Relaxed structures: CsRbLa2O4

In CsRbLa2O4, one La atom in 8 was replaced by Sr, Ba or Hf. All runs used one cell of 32 atoms, in which the atoms and the lattice relaxed.

Sr substituting for La in CsRbLa2O4 (P-6m2), 1 in 8, spin-polarized, relaxed in r2SCAN:
{"group": "P3m1", "cell": {"a": 7.501, "c": 13.42}, "sites": [["Cs", "1c", "2/3", "1/3", 0.9995], ["Cs", "3d", 0.1662, 0.3323, 0.0014], ["La", "1a", 0, 0, 0.7433], ["La", "3d", 0.5, 0, 0.7432], ["La", "3d", 0.5, 0.0001, 0.2569], ["O", "1b", "1/3", "2/3", 0.1663], ["O", "1b", "1/3", "2/3", 0.8319], ["O", "1c", "2/3", "1/3", 0.3474], ["O", "1c", "2/3", "1/3", 0.6545], ["O", "3d", 0.1666, 0.3332, 0.655], ["O", "3d", 0.1736, 0.3471, 0.347], ["O", "3d", 0.3331, 0.1665, 0.831], ["O", "3d", 0.3478, 0.1739, 0.1666], ["Rb", "1b", "1/3", "2/3", 0.5005], ["Rb", "3d", 0.3318, 0.1659, 0.4989], ["Sr", "1a", 0, 0, 0.2563]]}

Sr substituting for La in CsRbLa2O4 (P-6m2), 1 in 8, spin-polarized, relaxed in PBEsol:
{"group": "P3m1", "cell": {"a": 7.439, "c": 13.249}, "sites": [["Cs", "1c", "2/3", "1/3", 0.0007], ["Cs", "3d", 0.166, 0.332, 0.0022], ["La", "1a", 0, 0, 0.7438], ["La", "3d", 0.0001, 0.5, 0.7438], ["La", "3d", 0.5, 0, 0.2564], ["O", "1b", "1/3", "2/3", 0.1653], ["O", "1b", "1/3", "2/3", 0.8324], ["O", "1c", "2/3", "1/3", 0.3474], ["O", "1c", "2/3", "1/3", 0.6553], ["O", "3d", 0.1668, 0.3335, 0.6556], ["O", "3d", 0.1736, 0.3472, 0.3468], ["O", "3d", 0.3325, 0.1662, 0.8312], ["O", "3d", 0.3482, 0.1741, 0.1655], ["Rb", "1b", "1/3", "2/3", 0.4997], ["Rb", "3d", 0.3316, 0.1658, 0.4982], ["Sr", "1a", 0, 0, 0.2558]]}

Ba substituting for La in CsRbLa2O4 (P-6m2), 1 in 8, spin-polarized, relaxed in r2SCAN:
{"group": "P3m1", "cell": {"a": 7.547, "c": 13.443}, "sites": [["Ba", "1a", 0, 0, 0.256], ["Cs", "1c", "2/3", "1/3", 0.9985], ["Cs", "3d", 0.1668, 0.3337, 0.9996], ["La", "1a", 0, 0, 0.7431], ["La", "3d", 0.5, 0, 0.7433], ["La", "3d", 0.5, 0, 0.2569], ["O", "1b", "1/3", "2/3", 0.1674], ["O", "1b", "1/3", "2/3", 0.8315], ["O", "1c", "2/3", "1/3", 0.3466], ["O", "1c", "2/3", "1/3", 0.6552], ["O", "3d", 0.1665, 0.3331, 0.656], ["O", "3d", 0.177, 0.354, 0.3498], ["O", "3d", 0.3328, 0.1664, 0.8302], ["O", "3d", 0.3553, 0.1776, 0.1638], ["Rb", "1b", "1/3", "2/3", 0.502], ["Rb", "3d", 0.3339, 0.167, 0.5004]]}

Ba substituting for La in CsRbLa2O4 (P-6m2), 1 in 8, spin-polarized, relaxed in PBEsol:
{"group": "P3m1", "cell": {"a": 7.483, "c": 13.268}, "sites": [["Ba", "1a", 0, 0, 0.2551], ["Cs", "1c", "2/3", "1/3", 0.0001], ["Cs", "3d", 0.1668, 0.3335, 0.0003], ["La", "1a", 0, 0, 0.7437], ["La", "3d", 0, 0.5, 0.2564], ["La", "3d", 0.5, 0, 0.744], ["O", "1b", "1/3", "2/3", 0.166], ["O", "1b", "1/3", "2/3", 0.8322], ["O", "1c", "2/3", "1/3", 0.3469], ["O", "1c", "2/3", "1/3", 0.6558], ["O", "3d", 0.1666, 0.3331, 0.6567], ["O", "3d", 0.1774, 0.3547, 0.3489], ["O", "3d", 0.3324, 0.1662, 0.8306], ["O", "3d", 0.3566, 0.1783, 0.1631], ["Rb", "1b", "1/3", "2/3", 0.5008], ["Rb", "3d", 0.3338, 0.1669, 0.4998]]}

Hf substituting for La in CsRbLa2O4 (P-6m2), 1 in 8, relaxed in r2SCAN:
{"group": "P3m1", "cell": {"a": 7.379, "c": 13.485}, "sites": [["Cs", "1c", "2/3", "1/3", 0.9968], ["Cs", "3d", 0.1648, 0.3297, 0.0013], ["Hf", "1a", 0, 0, 0.2583], ["La", "1a", 0, 0, 0.7423], ["La", "3d", 0.5, 0.0001, 0.7428], ["La", "3d", 0.5003, 0.0007, 0.2565], ["O", "1b", "1/3", "2/3", 0.1748], ["O", "1b", "1/3", "2/3", 0.8301], ["O", "1c", "2/3", "1/3", 0.3436], ["O", "1c", "2/3", "1/3", 0.6517], ["O", "3d", 0.1472, 0.2944, 0.3405], ["O", "3d", 0.1672, 0.3345, 0.6498], ["O", "3d", 0.2918, 0.1459, 0.1783], ["O", "3d", 0.3333, 0.1666, 0.8313], ["Rb", "1b", "1/3", "2/3", 0.5041], ["Rb", "3d", 0.3294, 0.1647, 0.4991]]}

Hf substituting for La in CsRbLa2O4 (P-6m2), 1 in 8, relaxed in PBEsol:
{"group": "P3m1", "cell": {"a": 7.321, "c": 13.33}, "sites": [["Cs", "1c", "2/3", "1/3", 0.9954], ["Cs", "3d", 0.1648, 0.3296, 0.0012], ["Hf", "1a", 0, 0, 0.2578], ["La", "1a", 0, 0, 0.7429], ["La", "3d", 0.5, 0, 0.7432], ["La", "3d", 0.5003, 0.0005, 0.256], ["O", "1b", "1/3", "2/3", 0.1742], ["O", "1b", "1/3", "2/3", 0.8307], ["O", "1c", "2/3", "1/3", 0.3428], ["O", "1c", "2/3", "1/3", 0.6521], ["O", "3d", 0.1482, 0.2963, 0.3403], ["O", "3d", 0.1671, 0.3343, 0.6502], ["O", "3d", 0.2937, 0.1468, 0.1775], ["O", "3d", 0.3334, 0.1667, 0.832], ["Rb", "1b", "1/3", "2/3", 0.5047], ["Rb", "3d", 0.3294, 0.1647, 0.4993]]}
